Relaxed structures: ScInO3

Films of ScInO3 with (11-20) faces were cut to different thicknesses. Each has the bulk's composition, and bare surfaces. The in-plane lattice was held at the bulk's, and all atoms relaxed.

The (11-20) surface of ScInO3 (R3c), 5.4 Å film, relaxed in r2SCAN (VASP):
20
Lattice="7.9122 -0.0053 0 -0.4682 5.7402 0 0 0 17.8883" pbc="T T F"
O 1.573 2.925 6.659
O 7.041 0.85 6.926
O 4.417 4.889 6.864
Sc 5.11 1.043 7.624
Sc 0.982 1.38 7.625
In 6.426 4.558 7.587
In 2.547 4.364 7.666
O 3.079 0.833 8.149
O 0.427 4.965 8.357
O 5.618 2.867 8.553
O 5.852 -0.003 9.335
O 0.662 2.095 9.531
O 2.845 3.703 9.739
In 2.781 1.494 10.222
In 6.66 1.688 10.301
Sc 4.876 3.913 10.264
Sc 0.748 4.25 10.264
O 4.651 2.019 11.025
O 6.807 3.72 10.962
O 1.807 0.055 11.23

The (11-20) surface of ScInO3 (R3c), 8.1 Å film, relaxed in r2SCAN (VASP):
30
Lattice="7.9122 -0.0053 0 -0.4682 5.7402 0 0 0 20.5933" pbc="T T F"
O 1.468 2.958 6.622
O 7.054 0.786 6.9
O 4.421 4.892 6.865
Sc 5.151 1.056 7.649
Sc 0.964 1.367 7.568
In 2.528 4.394 7.561
In 6.424 4.52 7.641
O 3.078 0.886 8.141
O 0.443 4.948 8.412
O 5.675 2.833 8.639
O 5.854 0.014 9.326
O 0.634 2.054 9.476
O 2.881 3.75 9.578
In 2.73 1.617 10.167
Sc 0.827 4.068 10.242
In 6.686 1.614 10.426
Sc 4.783 4.066 10.351
O 6.837 3.748 11.015
O 4.59 2.052 11.117
O 1.897 0.016 11.268
O 1.719 2.836 11.955
O 4.399 4.946 12.181
O 7.035 0.884 12.452
Sc 1.195 1.059 12.944
Sc 4.92 1.364 13.025
In 6.484 4.391 13.032
In 2.467 4.523 12.952
O 3.098 0.789 13.693
O 0.465 4.895 13.728
O 5.424 2.956 13.972

The (11-20) surface of ScInO3 (R3c), 10.8 Å film, relaxed in r2SCAN (VASP):
40
Lattice="7.9122 -0.0053 0 -0.4682 5.7402 0 0 0 23.2982" pbc="T T F"
O 1.454 2.967 6.605
O 7.053 0.788 6.91
O 4.416 4.876 6.857
Sc 5.128 1.032 7.629
Sc 0.975 1.373 7.563
In 2.514 4.389 7.564
In 6.435 4.525 7.651
O 3.073 0.884 8.149
O 0.447 4.96 8.433
O 5.675 2.826 8.633
O 5.826 -0.004 9.307
O 0.655 2.078 9.458
O 2.883 3.732 9.567
In 2.708 1.592 10.206
In 6.686 1.649 10.321
Sc 4.761 4.039 10.326
Sc 0.858 4.103 10.288
O 6.833 3.776 11.024
O 4.595 2.022 11.129
O 1.934 0.003 11.364
O 1.7 2.873 11.934
O 4.361 4.892 12.169
O 7.067 0.906 12.274
Sc 1.092 1.233 13.01
Sc 4.996 1.169 12.972
In 6.452 4.519 12.977
In 2.474 4.462 13.093
O 3.117 0.862 13.731
O 0.421 4.948 13.84
O 5.592 2.866 13.991
O 5.44 5.696 14.665
O 0.681 2.09 14.866
O 2.839 3.754 15.149
In 6.669 1.655 15.647
In 2.748 1.519 15.734
Sc 4.894 3.902 15.67
Sc 0.741 4.243 15.736
O 4.65 2.006 16.441
O 6.819 3.658 16.388
O 1.688 0.097 16.693
